Ca2NbPbO6 (P4/mmm)

This crystal was modelled from Sr2TiSnO6 (P4/mmm; itself made from SrTiO3 by substitution) by replacing Ti by Nb, then replacing Sn by Pb, then replacing Sr by Ca.

How was it computed?
Structure relaxed by PBEsol in the program VASP. Relaxed separately: the machine-learned potential MACE-MPA-0.

Computing times, on virtual CPUs of a shared server
Method | k-points | One run
PBEsol (VASP) | 8×8×4 | 3.8 min on 1 CPU
MACE-MPA-0 | n/a | under 1 s on 1 CPU
One run is the wall time to compute the 10-atom cell from scratch, at fixed geometry with those k-points, plus any analysis of its bands, orbitals and charges, which differs between methods.

A machine-learned potential finds that this structure, once disturbed, distorts and gains at least 276 meV per atom. The density of states is a broadened average over interpolated bands, and can be 20% or more from the value at the Fermi level itself.

Where are the atoms?
The crystal is tetragonal (P4/mmm). Its primitive cell in POSCAR format:
Ca2NbPbO6
1.0
4.1331 0 0
0 4.1331 0
0 0 8.3339
O Nb Ca Pb
6 1 2 1
Direct
0.5 0 0
0.5 0.5 0.7294
0 0.5 0
0.5 0 0.5
0.5 0.5 0.2706
0 0.5 0.5
0.5 0.5 0.5
0 0 0.7534
0 0 0.2466
0.5 0.5 0

What does the calculation predict?
Formation energy (eV/atom): PBEsol gives −2.213, MACE-MPA-0 gives −2.233
Volume per atom (Å³): PBEsol gives 14.24, MACE-MPA-0 gives 14.81
Density of states at E_F (states/eV per atom): PBEsol gives 0.09

It has no band gap in PBEsol, and the states at the Fermi level are mainly Nb d and O p.

What is known of its stability?
At 0 K, MACE-MPA-0 finds it unstable, with imaginary vibration at the zone centre (down to 210i cm⁻¹).